Relaxed structures: SiC

In SiC, one Si atom in 36 was replaced by Li, Cu or Au. All runs used one cell of 72 atoms, in which the atoms and the lattice relaxed.

Li substituting for Si in SiC (P63mc), 1 in 36, spin-polarized, relaxed in r2SCAN:
{"group": "P3m1", "cell": {"a": 9.249, "c": 10.115}, "sites": [["C", "1a", 0, 0, 0.2091], ["C", "1a", 0, 0, 0.6921], ["C", "1b", "1/3", "2/3", 0.1902], ["C", "1b", "1/3", "2/3", 0.6905], ["C", "1c", "2/3", "1/3", 0.1902], ["C", "1c", "2/3", "1/3", 0.6903], ["C", "3d", 0.1108, 0.5554, 0.9402], ["C", "3d", 0.1113, 0.5556, 0.44], ["C", "3d", 0.1116, 0.2233, 0.4417], ["C", "3d", 0.1233, 0.2466, 0.9339], ["C", "3d", 0.4447, 0.2223, 0.44], ["C", "3d", 0.4449, 0.2224, 0.9402], ["C", "6e", 0.3338, 0.0003, 0.1907], ["C", "6e", 0.3343, 0.0007, 0.6893], ["Li", "1a", 0, 0, 0.9971], ["Si", "1a", 0, 0, 0.5021], ["Si", "1b", "1/3", "2/3", 0.0021], ["Si", "1b", "1/3", "2/3", 0.5024], ["Si", "1c", "2/3", "1/3", 0.0022], ["Si", "1c", "2/3", "1/3", 0.5024], ["Si", "3d", 0.1108, 0.5554, 0.7523], ["Si", "3d", 0.1112, 0.5556, 0.2523], ["Si", "3d", 0.112, 0.224, 0.2524], ["Si", "3d", 0.1121, 0.2241, 0.7514], ["Si", "3d", 0.4445, 0.2222, 0.752], ["Si", "3d", 0.4447, 0.2223, 0.2526], ["Si", "6e", 0.3341, 0.0003, 0.5021], ["Si", "6e", 0.3343, 0.0013, 0.0033]]}

Li substituting for Si in SiC (P63mc), 1 in 36, spin-polarized, relaxed in PBEsol (doubtful):
{"group": "P3m1", "cell": {"a": 9.245, "c": 10.118}, "sites": [["C", "1a", 0, 0, 0.208], ["C", "1a", 0, 0, 0.6915], ["C", "1b", "1/3", "2/3", 0.1902], ["C", "1b", "1/3", "2/3", 0.6903], ["C", "1c", "2/3", "1/3", 0.19], ["C", "1c", "2/3", "1/3", 0.6901], ["C", "3d", 0.1109, 0.5555, 0.94], ["C", "3d", 0.1114, 0.5557, 0.44], ["C", "3d", 0.1118, 0.2235, 0.4415], ["C", "3d", 0.1232, 0.2465, 0.9342], ["C", "3d", 0.4447, 0.2224, 0.4398], ["C", "3d", 0.445, 0.2225, 0.94], ["C", "6e", 0.3339, 0.0003, 0.1907], ["C", "6e", 0.3344, 0.0008, 0.6891], ["Li", "1a", 0, 0, 0.9999], ["Si", "1a", 0, 0, 0.5016], ["Si", "1b", "1/3", "2/3", 0.0025], ["Si", "1b", "1/3", "2/3", 0.5024], ["Si", "1c", "2/3", "1/3", 0.0022], ["Si", "1c", "2/3", "1/3", 0.5023], ["Si", "3d", 0.111, 0.5555, 0.7521], ["Si", "3d", 0.1112, 0.5556, 0.2524], ["Si", "3d", 0.1115, 0.223, 0.252], ["Si", "3d", 0.1122, 0.2244, 0.7522], ["Si", "3d", 0.4445, 0.2222, 0.7519], ["Si", "3d", 0.4447, 0.2223, 0.2525], ["Si", "6e", 0.3333, 0.0015, 0.0037], ["Si", "6e", 0.3341, 0.0003, 0.5019]]}

Li substituting for Si in SiC (P63mc), 1 in 36, spin-polarized, relaxed in r2SCAN+D3(BJ):
{"group": "P3m1", "cell": {"a": 9.219, "c": 10.08}, "sites": [["C", "1a", 0, 0, 0.2077], ["C", "1a", 0, 0, 0.6917], ["C", "1b", "1/3", "2/3", 0.1902], ["C", "1b", "1/3", "2/3", 0.6906], ["C", "1c", "2/3", "1/3", 0.1902], ["C", "1c", "2/3", "1/3", 0.6903], ["C", "3d", 0.1108, 0.5554, 0.9403], ["C", "3d", 0.1113, 0.5556, 0.4401], ["C", "3d", 0.1116, 0.2233, 0.4415], ["C", "3d", 0.123, 0.246, 0.934], ["C", "3d", 0.4447, 0.2223, 0.4401], ["C", "3d", 0.4449, 0.2225, 0.9402], ["C", "6e", 0.3339, 0.0003, 0.1907], ["C", "6e", 0.3343, 0.0007, 0.6893], ["Li", "1a", 0, 0, 0.9972], ["Si", "1a", 0, 0, 0.5018], ["Si", "1b", "1/3", "2/3", 0.0022], ["Si", "1b", "1/3", "2/3", 0.5025], ["Si", "1c", "2/3", "1/3", 0.0023], ["Si", "1c", "2/3", "1/3", 0.5024], ["Si", "3d", 0.1108, 0.5554, 0.7524], ["Si", "3d", 0.1112, 0.5556, 0.2524], ["Si", "3d", 0.1118, 0.2237, 0.2521], ["Si", "3d", 0.1119, 0.2238, 0.7513], ["Si", "3d", 0.4445, 0.2222, 0.7521], ["Si", "3d", 0.4447, 0.2223, 0.2527], ["Si", "6e", 0.334, 0.0003, 0.5021], ["Si", "6e", 0.3344, 0.0015, 0.0035]]}

Cu substituting for Si in SiC (P63mc), 1 in 36, spin-polarized, relaxed in r2SCAN:
{"group": "P3m1", "cell": {"a": 9.24, "c": 10.111}, "sites": [["C", "1a", 0, 0, 0.2015], ["C", "1a", 0, 0, 0.6902], ["C", "1b", "1/3", "2/3", 0.1902], ["C", "1b", "1/3", "2/3", 0.6904], ["C", "1c", "2/3", "1/3", 0.1902], ["C", "1c", "2/3", "1/3", 0.6901], ["C", "3d", 0.1109, 0.5554, 0.9402], ["C", "3d", 0.1112, 0.5556, 0.4401], ["C", "3d", 0.1115, 0.2231, 0.441], ["C", "3d", 0.1178, 0.2356, 0.9362], ["C", "3d", 0.4446, 0.2223, 0.4401], ["C", "3d", 0.4448, 0.2224, 0.9402], ["C", "6e", 0.3337, 0.0001, 0.1904], ["C", "6e", 0.334, 0.0004, 0.6896], ["Cu", "1a", 0, 0, 0.0034], ["Si", "1a", 0, 0, 0.5017], ["Si", "1b", "1/3", "2/3", 0.0022], ["Si", "1b", "1/3", "2/3", 0.5024], ["Si", "1c", "2/3", "1/3", 0.0022], ["Si", "1c", "2/3", "1/3", 0.5023], ["Si", "3d", 0.111, 0.5555, 0.7524], ["Si", "3d", 0.1112, 0.5556, 0.2523], ["Si", "3d", 0.1115, 0.2229, 0.7513], ["Si", "3d", 0.1117, 0.2234, 0.2525], ["Si", "3d", 0.4445, 0.2222, 0.7522], ["Si", "3d", 0.4445, 0.2223, 0.2524], ["Si", "6e", 0.3338, 0.0002, 0.5021], ["Si", "6e", 0.334, 0.001, 0.003]]}

Cu substituting for Si in SiC (P63mc), 1 in 36, spin-polarized, relaxed in PBEsol (doubtful):
{"group": "P3m1", "cell": {"a": 9.236, "c": 10.113}, "sites": [["C", "1a", 0, 0, 0.2006], ["C", "1a", 0, 0, 0.69], ["C", "1b", "1/3", "2/3", 0.1902], ["C", "1b", "1/3", "2/3", 0.6902], ["C", "1c", "2/3", "1/3", 0.1901], ["C", "1c", "2/3", "1/3", 0.69], ["C", "3d", 0.1111, 0.5555, 0.9401], ["C", "3d", 0.1113, 0.5556, 0.44], ["C", "3d", 0.1116, 0.2231, 0.4409], ["C", "3d", 0.1174, 0.2349, 0.9367], ["C", "3d", 0.4446, 0.2223, 0.44], ["C", "3d", 0.4448, 0.2224, 0.94], ["C", "6e", 0.3337, 0.0001, 0.1905], ["C", "6e", 0.334, 0.0005, 0.6895], ["Cu", "1a", 0, 0, 0.0034], ["Si", "1a", 0, 0, 0.5015], ["Si", "1b", "1/3", "2/3", 0.0025], ["Si", "1b", "1/3", "2/3", 0.5024], ["Si", "1c", "2/3", "1/3", 0.0022], ["Si", "1c", "2/3", "1/3", 0.5023], ["Si", "3d", 0.1111, 0.5555, 0.7522], ["Si", "3d", 0.1112, 0.5556, 0.2524], ["Si", "3d", 0.1115, 0.223, 0.2523], ["Si", "3d", 0.1116, 0.2231, 0.7518], ["Si", "3d", 0.4445, 0.2222, 0.7521], ["Si", "3d", 0.4445, 0.2223, 0.2524], ["Si", "6e", 0.3333, 0.0011, 0.0033], ["Si", "6e", 0.3338, 0.0002, 0.5021]]}

Cu substituting for Si in SiC (P63mc), 1 in 36, spin-polarized, relaxed in r2SCAN+D3(BJ):
{"group": "P3m1", "cell": {"a": 9.21, "c": 10.078}, "sites": [["C", "1a", 0, 0, 0.2013], ["C", "1a", 0, 0, 0.6901], ["C", "1b", "1/3", "2/3", 0.1902], ["C", "1b", "1/3", "2/3", 0.6904], ["C", "1c", "2/3", "1/3", 0.1902], ["C", "1c", "2/3", "1/3", 0.6901], ["C", "3d", 0.1109, 0.5554, 0.9402], ["C", "3d", 0.1112, 0.5556, 0.4401], ["C", "3d", 0.1115, 0.2231, 0.4409], ["C", "3d", 0.1177, 0.2354, 0.9363], ["C", "3d", 0.4446, 0.2223, 0.4401], ["C", "3d", 0.4448, 0.2224, 0.9402], ["C", "6e", 0.3337, 0.0001, 0.1904], ["C", "6e", 0.334, 0.0004, 0.6896], ["Cu", "1a", 0, 0, 0.0034], ["Si", "1a", 0, 0, 0.5016], ["Si", "1b", "1/3", "2/3", 0.0022], ["Si", "1b", "1/3", "2/3", 0.5024], ["Si", "1c", "2/3", "1/3", 0.0023], ["Si", "1c", "2/3", "1/3", 0.5023], ["Si", "3d", 0.111, 0.5555, 0.7524], ["Si", "3d", 0.1112, 0.5556, 0.2523], ["Si", "3d", 0.1114, 0.2229, 0.7513], ["Si", "3d", 0.1117, 0.2235, 0.2525], ["Si", "3d", 0.4445, 0.2222, 0.7522], ["Si", "3d", 0.4445, 0.2223, 0.2525], ["Si", "6e", 0.3338, 0.0002, 0.5021], ["Si", "6e", 0.334, 0.001, 0.003]]}

Au substituting for Si in SiC (P63mc), 1 in 36, spin-polarized, relaxed in r2SCAN:
{"group": "P3m1", "cell": {"a": 9.262, "c": 10.147}, "sites": [["Au", "1a", 0, 0, 0.0072], ["C", "1a", 0, 0, 0.2153], ["C", "1a", 0, 0, 0.6912], ["C", "1b", "1/3", "2/3", 0.1898], ["C", "1b", "1/3", "2/3", 0.6903], ["C", "1c", "2/3", "1/3", 0.1897], ["C", "1c", "2/3", "1/3", 0.6898], ["C", "3d", 0.1108, 0.5554, 0.94], ["C", "3d", 0.1114, 0.5557, 0.4396], ["C", "3d", 0.1122, 0.2244, 0.4432], ["C", "3d", 0.1242, 0.2483, 0.9317], ["C", "3d", 0.4445, 0.2223, 0.94], ["C", "3d", 0.4446, 0.2223, 0.4395], ["C", "6e", 0.0002, 0.3333, 0.1903], ["C", "6e", 0.335, 0.001, 0.6888], ["Si", "1a", 0, 0, 0.5024], ["Si", "1b", "1/3", "2/3", 0.0019], ["Si", "1b", "1/3", "2/3", 0.5022], ["Si", "1c", "2/3", "1/3", 0.0019], ["Si", "1c", "2/3", "1/3", 0.5019], ["Si", "3d", 0.1107, 0.5554, 0.7523], ["Si", "3d", 0.1113, 0.5556, 0.2521], ["Si", "3d", 0.1127, 0.2253, 0.2561], ["Si", "3d", 0.1127, 0.2254, 0.7489], ["Si", "3d", 0.4445, 0.2222, 0.2521], ["Si", "3d", 0.4446, 0.2223, 0.7519], ["Si", "6e", 0.3347, 0.0004, 0.5023], ["Si", "6e", 0.3355, 0.0005, 0.0027]]}

Au substituting for Si in SiC (P63mc), 1 in 36, spin-polarized, relaxed in PBEsol (doubtful):
{"group": "P3m1", "cell": {"a": 9.257, "c": 10.146}, "sites": [["Au", "1a", 0, 0, 0.0059], ["C", "1a", 0, 0, 0.2138], ["C", "1a", 0, 0, 0.691], ["C", "1b", "1/3", "2/3", 0.1899], ["C", "1b", "1/3", "2/3", 0.6902], ["C", "1c", "2/3", "1/3", 0.1896], ["C", "1c", "2/3", "1/3", 0.6898], ["C", "3d", 0.1112, 0.5556, 0.9398], ["C", "3d", 0.1114, 0.5557, 0.4396], ["C", "3d", 0.1122, 0.2244, 0.4431], ["C", "3d", 0.1239, 0.2477, 0.9324], ["C", "3d", 0.4446, 0.2223, 0.9399], ["C", "3d", 0.4446, 0.2223, 0.4395], ["C", "6e", 0.0001, 0.3334, 0.1905], ["C", "6e", 0.3351, 0.001, 0.6887], ["Si", "1a", 0, 0, 0.502], ["Si", "1b", "1/3", "2/3", 0.0021], ["Si", "1b", "1/3", "2/3", 0.5023], ["Si", "1c", "2/3", "1/3", 0.0019], ["Si", "1c", "2/3", "1/3", 0.502], ["Si", "3d", 0.1109, 0.5554, 0.7522], ["Si", "3d", 0.1113, 0.5557, 0.2522], ["Si", "3d", 0.1125, 0.225, 0.2557], ["Si", "3d", 0.1127, 0.2255, 0.749], ["Si", "3d", 0.4445, 0.2223, 0.2522], ["Si", "3d", 0.4446, 0.2223, 0.7519], ["Si", "6e", 0.3347, 0.0005, 0.5022], ["Si", "6e", 0.335, 0.0008, 0.0032]]}

Au substituting for Si in SiC (P63mc), 1 in 36, spin-polarized, relaxed in r2SCAN+D3(BJ):
{"group": "P3m1", "cell": {"a": 9.232, "c": 10.113}, "sites": [["Au", "1a", 0, 0, 0.0073], ["C", "1a", 0, 0, 0.2155], ["C", "1a", 0, 0, 0.6912], ["C", "1b", "1/3", "2/3", 0.1898], ["C", "1b", "1/3", "2/3", 0.6903], ["C", "1c", "2/3", "1/3", 0.1897], ["C", "1c", "2/3", "1/3", 0.6898], ["C", "3d", 0.1108, 0.5554, 0.94], ["C", "3d", 0.1114, 0.5557, 0.4396], ["C", "3d", 0.1122, 0.2244, 0.4432], ["C", "3d", 0.1241, 0.2482, 0.9317], ["C", "3d", 0.4446, 0.2223, 0.9399], ["C", "3d", 0.4446, 0.2223, 0.4395], ["C", "6e", 0.0001, 0.3333, 0.1903], ["C", "6e", 0.3351, 0.001, 0.6888], ["Si", "1a", 0, 0, 0.5023], ["Si", "1b", "1/3", "2/3", 0.0019], ["Si", "1b", "1/3", "2/3", 0.5023], ["Si", "1c", "2/3", "1/3", 0.0019], ["Si", "1c", "2/3", "1/3", 0.5019], ["Si", "3d", 0.1107, 0.5554, 0.7523], ["Si", "3d", 0.1113, 0.5556, 0.2521], ["Si", "3d", 0.1127, 0.2253, 0.7488], ["Si", "3d", 0.1127, 0.2254, 0.2562], ["Si", "3d", 0.4445, 0.2222, 0.2521], ["Si", "3d", 0.4446, 0.2223, 0.7519], ["Si", "6e", 0.3347, 0.0004, 0.5023], ["Si", "6e", 0.3355, 0.0005, 0.0027]]}
